Relaxed structures: CoPtSi2

Films of CoPtSi2 with (010) faces were cut to different thicknesses. Each has the bulk's composition, and bare surfaces. Indices refer to the conventional cell of the ordered crystal (Pmc21). The in-plane lattice was held at the bulk's, and all atoms relaxed.

The (010) surface of CoPtSi2 (Pmc21), 5.9 Å film, relaxed in PBEsol (VASP):
8
Lattice="5.2671 0 0 0 3.3658 0 0 0 18.1325" pbc="T T F"
Pt 5.122 1.683 6.751
Si 3.605 0 7.269
Si 1.708 1.683 8.198
Co 0.099 0 8.806
Co 2.733 0 9.327
Si 4.341 1.683 9.934
Si 0.971 0 10.863
Pt 2.489 1.683 11.381

The (010) surface of CoPtSi2 (Pmc21), 11.8 Å film, relaxed in PBEsol (VASP):
16
Lattice="5.2671 0 0 0 3.3658 0 0 0 24.0271" pbc="T T F"
Pt 5.089 1.683 6.756
Si 3.561 0 7.266
Si 1.676 1.683 8.218
Co 0.066 0 8.792
Co 2.7 0 9.345
Si 4.326 1.683 9.918
Si 0.971 0 10.848
Pt 2.679 1.683 11.642
Pt 0.045 1.683 12.385
Si 3.605 0 13.179
Si 1.692 1.683 14.109
Co 0.067 0 14.682
Co 2.7 0 15.235
Si 4.31 1.683 15.809
Si 0.928 0 16.761
Pt 2.455 1.683 17.271

The (010) surface of CoPtSi2 (Pmc21), 17.7 Å film, relaxed in PBEsol (VASP):
24
Lattice="5.2671 0 0 0 3.3658 0 0 0 29.9217" pbc="T T F"
Pt 5.078 1.683 6.758
Si 3.552 0 7.269
Si 1.66 1.683 8.226
Co 0.054 0 8.797
Co 2.689 0 9.344
Si 4.321 1.683 9.932
Si 0.961 0 10.858
Pt 2.666 1.683 11.64
Pt 0.034 1.683 12.393
Si 3.587 0 13.178
Si 1.68 1.683 14.127
Co 0.053 0 14.675
Co 2.687 0 15.247
Si 4.314 1.683 15.795
Si 0.953 0 16.743
Pt 2.668 1.683 17.529
Pt 0.033 1.683 18.282
Si 3.595 0 19.064
Si 1.687 1.683 19.989
Co 0.056 0 20.578
Co 2.687 0 21.125
Si 4.294 1.683 21.695
Si 0.918 0 22.653
Pt 2.444 1.683 23.164
